Relaxed structures: SrMgPt2Sn

Films of SrMgPt2Sn with (100) faces were cut to different thicknesses. Each has the bulk's composition, and bare surfaces. The in-plane lattice was held at the bulk's, and all atoms relaxed.

SrMgPt2Sn (I-4m2), relaxed in r2SCAN+D3(BJ)+SOC:
{"group": "I-4m2", "cell": {"a": 4.327, "c": 11.617}, "sites": [["Mg", "2d", 0, 0.5, 0.75], ["Pt", "4e", 0, 0, 0.3875], ["Sn", "2c", 0, 0.5, 0.25], ["Sr", "2a", 0, 0, 0]]}

The (100) surface of SrMgPt2Sn (I-4m2), 4.3 Å film, relaxed in r2SCAN:
10
Lattice="4.3605 0 0 0 11.6846 0 0 0 15.1661" pbc="T T F"
Mg 0 2.676 6.288
Pt 2.18 1.239 6.62
Sr 2.18 6.033 6.563
Sn 0 8.914 6.669
Pt 2.18 10.35 7.01
Pt 0 4.507 8.156
Sn 2.18 3.072 8.497
Pt 0 7.081 8.546
Sr 0 0.191 8.603
Mg 2.18 8.518 8.878

The (100) surface of SrMgPt2Sn (I-4m2), 4.3 Å film, relaxed in PBEsol:
10
Lattice="4.3323 0 0 0 11.6374 0 0 0 15.1661" pbc="T T F"
Mg 0 2.679 6.297
Sr 2.166 5.994 6.594
Sn 0 8.873 6.63
Pt 2.166 1.235 6.65
Pt 2.166 10.313 6.98
Pt 0 4.494 8.186
Sn 2.166 3.054 8.537
Pt 0 7.054 8.516
Sr 0 0.176 8.572
Mg 2.166 8.497 8.869

The (100) surface of SrMgPt2Sn (I-4m2), 4.3 Å film, relaxed in r2SCAN+D3(BJ)+SOC:
10
Lattice="4.3283 0 0 0 11.6141 0 0 0 15.1661" pbc="T T F"
Mg 0 2.669 6.299
Sr 2.164 5.986 6.545
Pt 2.164 1.232 6.626
Sn 0 8.851 6.637
Pt 2.164 10.297 6.983
Pt 0 4.49 8.183
Sn 2.164 3.043 8.529
Pt 0 7.039 8.54
Sr 0 0.179 8.621
Mg 2.164 8.476 8.867

The (100) surface of SrMgPt2Sn (I-4m2), 6.5 Å film, relaxed in r2SCAN:
15
Lattice="4.3605 0 0 0 11.6846 0 0 0 17.3322" pbc="T T F"
Sn 0 8.845 6.432
Mg 0 2.736 6.525
Pt 2.18 10.333 6.502
Pt 2.18 1.245 6.675
Sr 2.18 5.936 6.739
Sn 2.18 2.956 8.666
Pt 0 4.506 8.666
Pt 0 7.282 8.666
Mg 2.18 8.892 8.666
Sr 0 11.652 8.666
Sr 2.18 5.936 10.594
Pt 2.18 1.245 10.658
Mg 0 2.736 10.807
Pt 2.18 10.333 10.83
Sn 0 8.845 10.9

The (100) surface of SrMgPt2Sn (I-4m2), 6.5 Å film, relaxed in PBEsol:
15
Lattice="4.3323 0 0 0 11.6374 0 0 0 17.3322" pbc="T T F"
Sn 0 8.807 6.441
Mg 0 2.722 6.523
Pt 2.166 10.296 6.499
Pt 2.166 1.223 6.701
Sr 2.166 5.914 6.768
Sn 2.166 2.952 8.666
Pt 0 4.51 8.666
Pt 0 7.244 8.666
Mg 2.166 8.859 8.666
Sr 0 11.609 8.666
Pt 2.166 1.223 10.631
Sr 2.166 5.914 10.564
Mg 0 2.722 10.809
Pt 2.166 10.296 10.834
Sn 0 8.807 10.891

The (100) surface of SrMgPt2Sn (I-4m2), 6.5 Å film, relaxed in r2SCAN+D3(BJ)+SOC:
15
Lattice="4.3283 0 0 0 11.6141 0 0 0 17.3322" pbc="T T F"
Sn 0 8.781 6.426
Mg 0 2.723 6.522
Pt 2.164 10.277 6.492
Pt 2.164 1.233 6.668
Sr 2.164 5.904 6.725
Sn 2.164 2.931 8.666
Pt 0 4.496 8.666
Pt 0 7.228 8.666
Mg 2.164 8.843 8.666
Sr 0 11.577 8.666
Sr 2.164 5.904 10.607
Pt 2.164 1.233 10.664
Mg 0 2.723 10.81
Pt 2.164 10.277 10.84
Sn 0 8.781 10.906

The (100) surface of SrMgPt2Sn (I-4m2), 8.7 Å film, relaxed in r2SCAN:
20
Lattice="4.3605 0 0 0 11.6846 0 0 0 19.4983" pbc="T T F"
Mg 0 2.659 6.427
Sn 0 8.842 6.449
Pt 2.18 10.302 6.645
Pt 2.18 1.203 6.665
Sr 2.18 6.024 6.662
Pt 0 4.538 8.417
Sn 2.18 2.972 8.591
Pt 0 7.231 8.683
Sr 0 11.651 8.729
Mg 2.18 8.843 8.786
Mg 0 3 10.712
Pt 2.18 1.388 10.816
Sr 2.18 5.809 10.769
Sn 0 8.814 10.907
Pt 2.18 10.381 11.082
Sr 0 0.182 12.836
Pt 0 7.045 12.833
Pt 0 4.46 12.854
Sn 2.18 3 13.049
Mg 2.18 8.501 13.072

The (100) surface of SrMgPt2Sn (I-4m2), 8.7 Å film, relaxed in PBEsol:
20
Lattice="4.3323 0 0 0 11.6374 0 0 0 19.4983" pbc="T T F"
Mg 0 2.648 6.44
Sn 0 8.799 6.46
Pt 2.166 10.265 6.64
Pt 2.166 1.186 6.7
Sr 2.166 5.998 6.708
Pt 0 4.535 8.432
Sn 2.166 2.962 8.609
Pt 0 7.196 8.683
Sr 0 11.607 8.732
Mg 2.166 8.81 8.785
Mg 0 2.991 10.713
Pt 2.166 1.377 10.815
Sr 2.166 5.789 10.766
Sn 0 8.78 10.889
Pt 2.166 10.353 11.066
Sr 0 0.179 12.791
Pt 0 7.004 12.798
Pt 0 4.446 12.858
Sn 2.166 2.981 13.039
Mg 2.166 8.467 13.059

The (100) surface of SrMgPt2Sn (I-4m2), 8.7 Å film, relaxed in r2SCAN+D3(BJ)+SOC:
20
Lattice="4.3283 0 0 0 11.6141 0 0 0 19.4983" pbc="T T F"
Mg 0 2.655 6.437
Sn 0 8.777 6.444
Pt 2.164 10.25 6.634
Pt 2.164 1.196 6.665
Sr 2.164 5.981 6.652
Pt 0 4.522 8.435
Sn 2.164 2.944 8.606
Pt 0 7.177 8.678
Sr 0 11.583 8.73
Mg 2.164 8.793 8.778
Mg 0 2.986 10.72
Pt 2.164 1.37 10.82
Sr 2.164 5.776 10.769
Sn 0 8.751 10.892
Pt 2.164 10.329 11.063
Sr 0 0.174 12.846
Pt 0 7.003 12.834
Pt 0 4.443 12.865
Sn 2.164 2.97 13.054
Mg 2.164 8.462 13.061
